Relaxed structures: Sr2Pd2Al

Biaxial strain was applied to Sr2Pd2Al in the (001) plane. Positive strain is tensile. The atoms and the rest of the lattice relaxed, so that the only stress is the imposed one.

Sr2Pd2Al (Fdd2), -1% biaxial strain in the (001) plane, relaxed in r2SCAN (VASP):
{"group": "Fdd2", "cell": {"a": 10.311, "b": 15.542, "c": 6.106}, "sites": [["Al", "8a", 0, 0, 0.997], ["Pd", "16b", 0.0888, 0.3718, 0.2814], ["Sr", "16b", 0.0822, 0.2993, 0.7734]]}

Sr2Pd2Al (Fdd2), -1% biaxial strain in the (001) plane, relaxed in PBEsol (GPAW):
{"group": "Fdd2", "cell": {"a": 10.142, "b": 15.479, "c": 6.043}, "sites": [["Al", "8a", 0, 0, 0.0008], ["Pd", "16b", 0.0873, 0.3722, 0.28], ["Sr", "16b", 0.0825, 0.2994, 0.7729]]}

Sr2Pd2Al (Fdd2), +1% biaxial strain in the (001) plane, relaxed in r2SCAN (VASP):
{"group": "Fdd2", "cell": {"a": 10.52, "b": 15.856, "c": 5.994}, "sites": [["Al", "8a", 0, 0, 0.0073], ["Pd", "16b", 0.0911, 0.1284, 0.2171], ["Sr", "16b", 0.0816, 0.2007, 0.7258]]}

Sr2Pd2Al (Fdd2), +1% biaxial strain in the (001) plane, relaxed in PBEsol (GPAW):
{"group": "Fdd2", "cell": {"a": 10.347, "b": 15.792, "c": 5.933}, "sites": [["Al", "8a", 0, 0, 0.0039], ["Pd", "16b", 0.0899, 0.1281, 0.2185], ["Sr", "16b", 0.0821, 0.2007, 0.7262]]}

Sr2Pd2Al (Fdd2), +2% biaxial strain in the (001) plane, relaxed in r2SCAN (VASP):
{"group": "Fdd2", "cell": {"a": 10.624, "b": 16.013, "c": 5.942}, "sites": [["Al", "8a", 0, 0, 0.009], ["Pd", "16b", 0.0923, 0.1284, 0.2166], ["Sr", "16b", 0.0814, 0.2007, 0.7256]]}

Sr2Pd2Al (Fdd2), +2% biaxial strain in the (001) plane, relaxed in PBEsol (GPAW):
{"group": "Fdd2", "cell": {"a": 10.45, "b": 15.948, "c": 5.881}, "sites": [["Al", "8a", 0, 0, 0.0057], ["Pd", "16b", 0.0911, 0.1281, 0.218], ["Sr", "16b", 0.0818, 0.2006, 0.7258]]}

Sr2Pd2Al (Fdd2), +2% biaxial strain in the (001) plane, other dimensions held, relaxed in r2SCAN (VASP):
{"group": "Fdd2", "cell": {"a": 10.624, "b": 16.013, "c": 6.049}, "sites": [["Al", "8a", 0, 0, 0.011], ["Pd", "16b", 0.0924, 0.1285, 0.2158], ["Sr", "16b", 0.081, 0.2008, 0.7254]]}

Sr2Pd2Al (Fdd2), +2% biaxial strain in the (001) plane, other dimensions held, relaxed in PBEsol (GPAW):
{"group": "Fdd2", "cell": {"a": 10.45, "b": 15.948, "c": 5.987}, "sites": [["Al", "8a", 0, 0, 0.0079], ["Pd", "16b", 0.0912, 0.1283, 0.217], ["Sr", "16b", 0.0814, 0.2007, 0.7257]]}
